Relaxed structures: Li3BiO4

In Li3BiO4, a fraction x of the Bi atoms was replaced by Ta. Every composition used one cell of 32 atoms with 4 of these sites, and the atoms and the lattice relaxed.

Li12TaBi3O16 (R3m), relaxed in PBEsol:
{"group": "R3m", "cell": {"a": 12.214, "c": 7.427}, "sites": [["Bi", "9b", 0.1859, 0.0929, 0.0898], ["Li", "9b", 0.0947, 0.1894, 0.4229], ["Li", "9b", 0.1749, 0.3498, 0.1123], ["Li", "18c", 0.0793, 0.4006, 0.4039], ["O", "3a", 0, 0, 0.2353], ["O", "9b", 0.0745, 0.1489, 0.9152], ["O", "9b", 0.1577, 0.0788, 0.5951], ["O", "9b", 0.1679, 0.3358, 0.5788], ["O", "18c", 0.0013, 0.2479, 0.2484], ["Ta", "3a", 0, 0, 0.7081]]}

Li12TaBi3O16 (R3m), relaxed in r2SCAN:
{"group": "R3m", "cell": {"a": 12.208, "c": 7.429}, "sites": [["Bi", "9b", 0.186, 0.093, 0.09], ["Li", "9b", 0.0951, 0.1902, 0.423], ["Li", "9b", 0.175, 0.35, 0.1126], ["Li", "18c", 0.0791, 0.3998, 0.4033], ["O", "3a", 0, 0, 0.2335], ["O", "9b", 0.0743, 0.1487, 0.9168], ["O", "9b", 0.1574, 0.0787, 0.5951], ["O", "9b", 0.1682, 0.3363, 0.5792], ["O", "18c", 0.0012, 0.2476, 0.248], ["Ta", "3a", 0, 0, 0.708]]}

Li6TaBiO8 (Fmm2), relaxed in PBEsol:
{"group": "Fmm2", "cell": {"a": 12.019, "b": 12.158, "c": 8.542}, "sites": [["Bi", "8c", 0, 0.1383, 0.8647], ["Li", "8c", 0, 0.1234, 0.3921], ["Li", "8d", 0.1175, 0, 0.5953], ["Li", "16e", 0.1396, 0.238, 0.6194], ["Li", "16e", 0.2426, 0.1395, 0.3798], ["O", "8c", 0, 0.1085, 0.1183], ["O", "8c", 0, 0.1229, 0.6275], ["O", "8d", 0.1187, 0, 0.8915], ["O", "8d", 0.1228, 0, 0.3636], ["O", "16e", 0.1266, 0.2483, 0.8774], ["O", "16e", 0.2414, 0.118, 0.1235], ["Ta", "8d", 0.1424, 0, 0.1467]]}

Li6TaBiO8 (Fmm2), relaxed in r2SCAN:
{"group": "Fmm2", "cell": {"a": 12.028, "b": 12.154, "c": 8.541}, "sites": [["Bi", "8c", 0, 0.1384, 0.8645], ["Li", "8c", 0, 0.1232, 0.3935], ["Li", "8d", 0.1172, 0, 0.5949], ["Li", "16e", 0.1399, 0.2379, 0.6194], ["Li", "16e", 0.2423, 0.1402, 0.3802], ["O", "8c", 0, 0.1088, 0.1173], ["O", "8c", 0, 0.1228, 0.6281], ["O", "8d", 0.1177, 0, 0.891], ["O", "8d", 0.1228, 0, 0.363], ["O", "16e", 0.1262, 0.2479, 0.8775], ["O", "16e", 0.2415, 0.1179, 0.1235], ["Ta", "8d", 0.1427, 0, 0.1466]]}

Li12Ta3BiO16 (R3m), relaxed in PBEsol:
{"group": "R3m", "cell": {"a": 11.942, "c": 7.384}, "sites": [["Bi", "3a", 0, 0, 0.7276], ["Li", "9b", 0.0913, 0.1826, 0.4277], ["Li", "9b", 0.171, 0.342, 0.0993], ["Li", "18c", 0.0805, 0.4003, 0.3983], ["O", "3a", 0, 0, 0.2224], ["O", "9b", 0.0767, 0.1534, 0.9329], ["O", "9b", 0.1687, 0.0843, 0.5863], ["O", "9b", 0.1725, 0.345, 0.5917], ["O", "18c", 0.0913, 0.4228, 0.9086], ["Ta", "9b", 0.1881, 0.094, 0.0982]]}

Li12Ta3BiO16 (R3m), relaxed in r2SCAN:
{"group": "R3m", "cell": {"a": 11.953, "c": 7.385}, "sites": [["Bi", "3a", 0, 0, 0.7275], ["Li", "9b", 0.0915, 0.1831, 0.4282], ["Li", "9b", 0.1713, 0.3427, 0.1009], ["Li", "18c", 0.0807, 0.3999, 0.3979], ["O", "3a", 0, 0, 0.2219], ["O", "9b", 0.0764, 0.1528, 0.9319], ["O", "9b", 0.1682, 0.0841, 0.5869], ["O", "9b", 0.1725, 0.345, 0.5918], ["O", "18c", 0.0915, 0.4229, 0.9083], ["Ta", "9b", 0.1884, 0.0942, 0.0981]]}
